Crystal record: Pd2Pt2Cd8MgZn3 (Fmm2)

This crystal was derived from PtCd2Zn (Pmm2; itself made from AuCd by substitution) by making a 1 + 1 superlattice of Pt and Pd (001) planes (on the ordered crystal's own axes), then replacing 25% of the Zn by Mg in an ordered pattern.

How was it computed?
PBE: plane-wave DFT, gave the structure
PET-OMAD-S: machine-learned potential, relaxed for itself

Computing times, on virtual CPUs of a shared Intel Xeon (Granite Rapids) server
Method | k-points | One run
PBE | 6×6×6 | 2.7 min on 4 CPUs
r2SCAN | 6×6×6 | 4.1 min on 2 CPUs
PET-OMAD-S | n/a | under 1 s on 1 CPU
One run is the wall time to compute the 16-atom cell from scratch, at fixed geometry with those k-points, plus any analysis of its bands, orbitals and charges, which differs between methods.

The density of states is a broadened average over interpolated bands, and can be 20% or more from the value at the Fermi level itself.

Where are the atoms?
The crystal is orthorhombic (Fmm2). Its primitive cell in POSCAR format:
Pd2Pt2Cd8MgZn3
1.0
3.0636 -4.6218 0
3.0636 4.6218 0
-3.0636 0 10.2359
Mg Zn Cd Pd Pt
1 3 8 2 2
Direct
0.9631 0.9631 0.4262
0.4626 0.4626 0.4252
0.2135 0.2135 0.9269
0.7126 0.7126 0.9253
0.9161 0.4161 0.3321
0.4161 0.9161 0.3321
0.1695 0.6695 0.8391
0.6695 0.1695 0.8391
0.5777 0.5777 0.1587
0.081 0.081 0.1587
0.8336 0.8336 0.666
0.3324 0.3324 0.666
0.0369 0.5397 0.0766
0.5397 0.0369 0.0766
0.2898 0.7859 0.5757
0.7859 0.2898 0.5757

What is known of its stability?
At 0 K, PET-OMAD-S finds no imaginary vibration in a supercell of 64 atoms. Its PBE energy of mixing from PdPtCd4Zn2 and PdPtCd4Mg2 in the Pmm2 structure is −4 meV/atom.

What does the calculation predict?
Property | Method and value
Formation energy (eV/atom) | PBE gives −0.215, PET-OMAD-S gives −0.245
Volume per atom (Å³) | PBE gives 18.12, PET-OMAD-S gives 16.98
Bulk modulus (GPa) | PET-OMAD-S gives 103
Density of states within 0.4 eV of E_F (states/eV per atom) | PBE gives 0.36

It has no band gap in PBE.